Relaxed structures: AgCuS

The amount of Mg in AgCuS was varied, by putting it in place of one Cu atom in cells of 24 and 12 atoms. In each cell the atoms and the lattice relaxed.

AgCuS (Cmcm), relaxed in PBEsol (our DFT code):
{"group": "Cmcm", "cell": {"a": 3.895, "b": 6.723, "c": 8.077}, "sites": [["Ag", "4a", 0, 0, 0], ["Cu", "4c", 0, 0.4682, 0.75], ["S", "4c", 0, 0.1962, 0.25]]}

Mg substituting for Cu in AgCuS (Cmcm), 12.5% Mg, relaxed in PBEsol (our DFT code):
{"group": "Fmm2", "cell": {"a": 7.779, "b": 16.328, "c": 13.729}, "sites": [["Ag", "8c", 0, 0.1269, 0.8804], ["Ag", "8c", 0, 0.1279, 0.3692], ["Ag", "16e", 0.2119, 0.1309, 0.1339], ["Cu", "4a", 0, 0, 0.1288], ["Cu", "8b", 0.25, 0.25, 0.3641], ["Cu", "8c", 0, 0.2347, 0.6125], ["Cu", "8d", 0.2439, 0, 0.8825], ["Mg", "4a", 0, 0, 0.629], ["S", "4a", 0, 0, 0.4558], ["S", "4a", 0, 0, 0.9675], ["S", "8b", 0.25, 0.25, 0.0294], ["S", "8c", 0, 0.2458, 0.778], ["S", "8d", 0.2402, 0, 0.2196]]}

Mg substituting for Cu in AgCuS (Cmcm), 12.5% Mg, relaxed in N12 (VASP):
{"group": "Fmm2", "cell": {"a": 7.848, "b": 16.582, "c": 13.632}, "sites": [["Ag", "8c", 0, 0.1267, 0.3662], ["Ag", "8c", 0, 0.1268, 0.8815], ["Ag", "16e", 0.2105, 0.1312, 0.135], ["Cu", "4a", 0, 0, 0.1295], ["Cu", "8b", 0.25, 0.25, 0.3649], ["Cu", "8c", 0, 0.2361, 0.6134], ["Cu", "8d", 0.2433, 0, 0.881], ["Mg", "4a", 0, 0, 0.6261], ["S", "4a", 0, 0, 0.4532], ["S", "4a", 0, 0, 0.9655], ["S", "8b", 0.25, 0.25, 0.0328], ["S", "8c", 0, 0.2457, 0.7817], ["S", "8d", 0.2444, 0, 0.2155]]}

Mg substituting for Cu in AgCuS (Cmcm), 12.5% Mg, relaxed in r2SCAN (our DFT code):
{"group": "Fmm2", "cell": {"a": 7.848, "b": 16.823, "c": 13.769}, "sites": [["Ag", "8c", 0, 0.1271, 0.882], ["Ag", "8c", 0, 0.128, 0.369], ["Ag", "16e", 0.2082, 0.1305, 0.1334], ["Cu", "4a", 0, 0, 0.1277], ["Cu", "8b", 0.25, 0.25, 0.3661], ["Cu", "8c", 0, 0.2372, 0.6147], ["Cu", "8d", 0.243, 0, 0.8803], ["Mg", "4a", 0, 0, 0.6259], ["S", "4a", 0, 0, 0.4533], ["S", "4a", 0, 0, 0.9654], ["S", "8b", 0.25, 0.25, 0.0317], ["S", "8c", 0, 0.2456, 0.7808], ["S", "8d", 0.2433, 0, 0.2164]]}

Mg substituting for Cu in AgCuS (Cmcm), 12.5% Mg, relaxed in HSE06 (our DFT code):
{"group": "Fmm2", "cell": {"a": 8.013, "b": 17.302, "c": 13.779}, "sites": [["Ag", "8c", 0, 0.1267, 0.6318], ["Ag", "8c", 0, 0.1272, 0.1204], ["Ag", "16e", 0.2137, 0.129, 0.8829], ["Cu", "4a", 0, 0, 0.871], ["Cu", "8b", 0.25, 0.25, 0.1252], ["Cu", "8c", 0, 0.2414, 0.3741], ["Cu", "8d", 0.2436, 0, 0.6241], ["Mg", "4a", 0, 0, 0.3693], ["S", "4a", 0, 0, 0.196], ["S", "4a", 0, 0, 0.7065], ["S", "8b", 0.25, 0.25, 0.2936], ["S", "8c", 0, 0.247, 0.5427], ["S", "8d", 0.2441, 0, 0.957]]}

Mg substituting for Cu in AgCuS (Cmcm), 25% Mg, relaxed in PBEsol (our DFT code) (doubtful):
12
Lattice="3.9455 0 0 0 -6.8958 0 1.9727 3.4479 -8.274" pbc="T T T"
Ag 1.973 -3.132 -8.156
Ag 3.945 -1.114 -7.832
S 3.945 1.163 -6.566
Cu 3.945 -3.418 -6.222
Cu 1.973 0.03 -6.206
S 1.973 -2.285 -5.862
Ag 1.973 -4.562 -4.595
Ag 3.945 0.316 -4.271
S 1.973 -4.306 -2.077
Mg 3.945 -3.043 -2.077
S 3.945 -0.687 -2.077
Cu 1.973 0.352 -2.077

Mg substituting for Cu in AgCuS (Cmcm), 25% Mg, relaxed in N12 (VASP):
12
Lattice="3.9536 0 0 0 -6.8721 0 1.9768 3.4361 -8.4125" pbc="T T T"
Ag 1.977 -3.133 -8.322
Ag 3.954 -1.091 -7.98
S 3.954 1.104 -6.62
Cu 3.954 -3.434 -6.356
Cu 1.977 0.002 -6.28
S 1.977 -2.332 -6.016
Ag 1.977 -4.527 -4.655
Ag 3.954 0.303 -4.314
S 1.977 -4.221 -2.112
Mg 3.954 -3.009 -2.112
S 3.954 -0.676 -2.112
Cu 1.977 0.398 -2.112

Mg substituting for Cu in AgCuS (Cmcm), 25% Mg, relaxed in r2SCAN (our DFT code):
12
Lattice="4.0068 0 0 0 -6.8417 0 2.0034 3.4208 -8.5265" pbc="T T T"
Ag 2.003 -3.256 -8.296
Ag 4.007 -1.275 -8.166
S 4.007 1.002 -6.85
Cu 4.007 -3.491 -6.418
Cu 2.003 -0.07 -6.389
S 2.003 -2.419 -5.957
Ag 2.003 -4.696 -4.641
Ag 4.007 0.164 -4.511
S 2.003 -3.951 -2.14
Mg 4.007 -2.748 -2.14
S 4.007 -0.404 -2.14
Cu 2.003 0.62 -2.14
